Relaxed structures: Cu2CdSnTe4

A uniaxial stress strained Cu2CdSnTe4 along [100]. Positive strain is tensile. The atoms and the rest of the lattice relaxed, so that the only stress is the imposed one.

Cu2CdSnTe4 (I-42m), relaxed in GAM (VASP):
{"group": "I-42m", "cell": {"a": 6.473, "c": 12.76}, "sites": [["Cd", "2a", 0, 0, 0], ["Cu", "4d", 0, 0.5, 0.25], ["Sn", "2b", 0, 0, 0.5], ["Te", "8i", 0.2445, 0.2445, 0.6391]]}

Cu2CdSnTe4 (I-42m), +0.75% uniaxial strain along [100], relaxed in r2SCAN (our DFT code):
{"group": "I222", "cell": {"a": 6.236, "b": 6.3, "c": 12.339}, "sites": [["Cd", "2a", 0, 0, 0], ["Cu", "4j", 0, 0.5, 0.2503], ["Sn", "2c", 0, 0, 0.5], ["Te", "8k", 0.2477, 0.2472, 0.3582]]}

Cu2CdSnTe4 (I-42m), +0.75% uniaxial strain along [100], relaxed in PBEsol (our DFT code):
{"group": "I222", "cell": {"a": 6.175, "b": 6.242, "c": 12.238}, "sites": [["Cd", "2a", 0, 0, 0], ["Cu", "4j", 0, 0.5, 0.2503], ["Sn", "2c", 0, 0, 0.5], ["Te", "8k", 0.2495, 0.249, 0.3567]]}

Cu2CdSnTe4 (I-42m), +0.75% uniaxial strain along [100], relaxed in LDA (GPAW):
{"group": "I222", "cell": {"a": 6.09, "b": 6.155, "c": 12.098}, "sites": [["Cd", "2a", 0, 0, 0], ["Cu", "4j", 0, 0.5, 0.2503], ["Sn", "2c", 0, 0, 0.5], ["Te", "8k", 0.2496, 0.2501, 0.8568]]}

Cu2CdSnTe4 (I-42m), +0.75% uniaxial strain along [100], relaxed in r2SCAN+rVV10 (our DFT code):
{"group": "I222", "cell": {"a": 6.198, "b": 6.264, "c": 12.271}, "sites": [["Cd", "2a", 0, 0, 0], ["Cu", "4j", 0, 0.5, 0.2504], ["Sn", "2c", 0, 0, 0.5], ["Te", "8k", 0.2481, 0.2475, 0.358]]}

Cu2CdSnTe4 (I-42m), +0.75% uniaxial strain along [100], relaxed in HSE06 (our DFT code):
{"group": "I222", "cell": {"a": 6.261, "b": 6.328, "c": 12.344}, "sites": [["Cd", "2a", 0, 0, 0], ["Cu", "4j", 0, 0.5, 0.2504], ["Sn", "2c", 0, 0, 0.5], ["Te", "8k", 0.246, 0.2454, 0.3605]]}

Cu2CdSnTe4 (I-42m), +1.5% uniaxial strain along [100], relaxed in LDA (GPAW):
{"group": "I222", "cell": {"a": 6.071, "b": 6.201, "c": 12.065}, "sites": [["Cd", "2a", 0, 0, 0], ["Cu", "4j", 0, 0.5, 0.2505], ["Sn", "2c", 0, 0, 0.5], ["Te", "8k", 0.2494, 0.2504, 0.8568]]}

Cu2CdSnTe4 (I-42m), +1.5% uniaxial strain along [100], relaxed in r2SCAN+rVV10 (our DFT code):
{"group": "I222", "cell": {"a": 6.18, "b": 6.31, "c": 12.237}, "sites": [["Cd", "2a", 0, 0, 0], ["Cu", "4j", 0, 0.5, 0.2507], ["Sn", "2c", 0, 0, 0.5], ["Te", "8k", 0.2483, 0.2472, 0.3579]]}

Cu2CdSnTe4 (I-42m), +1.5% uniaxial strain along [100], relaxed in HSE06 (our DFT code):
{"group": "I222", "cell": {"a": 6.244, "b": 6.375, "c": 12.312}, "sites": [["Cd", "2a", 0, 0, 0], ["Cu", "4j", 0, 0.5, 0.2507], ["Sn", "2c", 0, 0, 0.5], ["Te", "8k", 0.2462, 0.245, 0.3604]]}

Cu2CdSnTe4 (I-42m), +2.25% uniaxial strain along [100], relaxed in r2SCAN (our DFT code):
{"group": "I222", "cell": {"a": 6.201, "b": 6.394, "c": 12.274}, "sites": [["Cd", "2a", 0, 0, 0], ["Cu", "4j", 0, 0.5, 0.2509], ["Sn", "2c", 0, 0, 0.5], ["Te", "8k", 0.2481, 0.2465, 0.3581]]}

Cu2CdSnTe4 (I-42m), +2.25% uniaxial strain along [100], relaxed in PBEsol (our DFT code):
{"group": "I222", "cell": {"a": 6.138, "b": 6.335, "c": 12.171}, "sites": [["Cd", "2a", 0, 0, 0], ["Cu", "4j", 0, 0.5, 0.2508], ["Sn", "2c", 0, 0, 0.5], ["Te", "8k", 0.2499, 0.2484, 0.3566]]}

Cu2CdSnTe4 (I-42m), +2.25% uniaxial strain along [100], relaxed in LDA (GPAW):
{"group": "I222", "cell": {"a": 6.053, "b": 6.247, "c": 12.032}, "sites": [["Cd", "2a", 0, 0, 0], ["Cu", "4j", 0, 0.5, 0.2508], ["Sn", "2c", 0, 0, 0.5], ["Te", "8k", 0.2492, 0.2507, 0.8567]]}

Cu2CdSnTe4 (I-42m), +2.25% uniaxial strain along [100], relaxed in GAM (VASP):
{"group": "I222", "cell": {"a": 6.42, "b": 6.618, "c": 12.668}, "sites": [["Cd", "2a", 0, 0, 0], ["Cu", "4j", 0, 0.5, 0.2504], ["Sn", "2c", 0, 0, 0.5], ["Te", "8k", 0.2448, 0.2436, 0.3607]]}

Cu2CdSnTe4 (I-42m), +2.25% uniaxial strain along [100], relaxed in r2SCAN+rVV10 (our DFT code):
{"group": "I222", "cell": {"a": 6.162, "b": 6.357, "c": 12.203}, "sites": [["Cd", "2a", 0, 0, 0], ["Cu", "4j", 0, 0.5, 0.2511], ["Sn", "2c", 0, 0, 0.5], ["Te", "8k", 0.2485, 0.2468, 0.3578]]}

Cu2CdSnTe4 (I-42m), +2.25% uniaxial strain along [100], relaxed in HSE06 (our DFT code):
{"group": "I222", "cell": {"a": 6.227, "b": 6.422, "c": 12.277}, "sites": [["Cd", "2a", 0, 0, 0], ["Cu", "4j", 0, 0.5, 0.251], ["Sn", "2c", 0, 0, 0.5], ["Te", "8k", 0.2464, 0.2447, 0.3603]]}

Cu2CdSnTe4 (I-42m), +2.25% uniaxial strain along [100], other dimensions held, relaxed in r2SCAN (our DFT code):
{"group": "I222", "cell": {"a": 6.253, "b": 6.394, "c": 12.374}, "sites": [["Cd", "2a", 0, 0, 0], ["Cu", "4j", 0, 0.5, 0.2506], ["Sn", "2c", 0, 0, 0.5], ["Te", "8k", 0.2476, 0.2465, 0.3583]]}

Cu2CdSnTe4 (I-42m), +2.25% uniaxial strain along [100], other dimensions held, relaxed in PBEsol (our DFT code):
{"group": "I222", "cell": {"a": 6.195, "b": 6.335, "c": 12.27}, "sites": [["Cd", "2a", 0, 0, 0], ["Cu", "4j", 0, 0.5, 0.2506], ["Sn", "2c", 0, 0, 0.5], ["Te", "8k", 0.2495, 0.2484, 0.3567]]}

Cu2CdSnTe4 (I-42m), +2.25% uniaxial strain along [100], other dimensions held, relaxed in LDA (GPAW):
{"group": "I222", "cell": {"a": 6.109, "b": 6.247, "c": 12.13}, "sites": [["Cd", "2a", 0, 0, 0], ["Cu", "4j", 0, 0.5, 0.2505], ["Sn", "2c", 0, 0, 0.5], ["Te", "8k", 0.2496, 0.2507, 0.8568]]}

Cu2CdSnTe4 (I-42m), +2.25% uniaxial strain along [100], other dimensions held, relaxed in r2SCAN+rVV10 (our DFT code):
{"group": "I222", "cell": {"a": 6.217, "b": 6.357, "c": 12.304}, "sites": [["Cd", "2a", 0, 0, 0], ["Cu", "4j", 0, 0.5, 0.2507], ["Sn", "2c", 0, 0, 0.5], ["Te", "8k", 0.248, 0.2469, 0.358]]}

Cu2CdSnTe4 (I-42m), +2.25% uniaxial strain along [100], other dimensions held, relaxed in HSE06 (our DFT code):
{"group": "I222", "cell": {"a": 6.28, "b": 6.422, "c": 12.376}, "sites": [["Cd", "2a", 0, 0, 0], ["Cu", "4j", 0, 0.5, 0.2507], ["Sn", "2c", 0, 0, 0.5], ["Te", "8k", 0.2458, 0.2446, 0.3607]]}
